Relaxed structures: BaSrSi4

One point defect at a time was put into BaSrSi4: Si vacancy (site 1 of 2); Sr vacancy. The perfect cell has 30 atoms. Its lattice was held, and the atoms relaxed.

A neutral Si vacancy (site 1 of 2) in BaSrSi4 (I-4m2), 30-atom cell, relaxed in PBEsol (GPAW):
29
Lattice="-6.7456 -2.2485 6.9602 2.2485 -6.7456 6.9602 -2.2485 6.7456 6.9602" pbc="T T T"
Si 0 0 1.166
Ba -2.272 0.069 3.466
Si -0.078 -2.215 4.678
Si -2.275 -2.221 5.768
Si -2.08 2.232 5.868
Sr -0.005 -4.517 6.937
Sr -4.502 0.103 6.922
Sr 0 0 6.993
Si -2.221 -2.315 8.073
Si -2.214 2.236 8.162
Si -2.249 -4.497 9.193
Si -6.751 0.004 9.264
Si -2.249 -0.037 9.253
Si -2.244 4.493 9.264
Ba -4.474 -2.318 10.426
Ba -4.497 2.249 10.427
Ba -0.011 -2.3 10.486
Si -2.251 -0.053 11.614
Si -6.668 -0.034 11.638
Si -6.743 4.55 11.614
Si -4.471 -0.027 12.728
Si -4.666 -4.48 12.829
Si 0 0 12.78
Sr -2.244 -2.351 13.882
Sr -6.741 2.268 13.897
Si -4.525 0.066 15.033
Si -4.531 -4.484 15.122
Si -4.496 -2.211 16.214
Ba -6.735 0.052 17.446

A neutral Sr vacancy in BaSrSi4 (I-4m2), 30-atom cell, relaxed in PBEsol (GPAW):
{"group": "I-4", "cell": {"a": 10.056, "c": 13.92}, "sites": [["Ba", "2d", 0, 0.5, 0.75], ["Ba", "8g", 0.099, 0.1988, 0.2517], ["Si", "4e", 0, 0, 0.0834], ["Si", "4f", 0, 0.5, 0.1643], ["Si", "8g", 0.0966, 0.7005, 0.5823], ["Si", "8g", 0.0985, 0.1956, 0.6631], ["Si", "8g", 0.1007, 0.2029, 0.8342], ["Si", "8g", 0.1035, 0.6989, 0.4169], ["Sr", "8g", 0.1011, 0.701, 0]]}
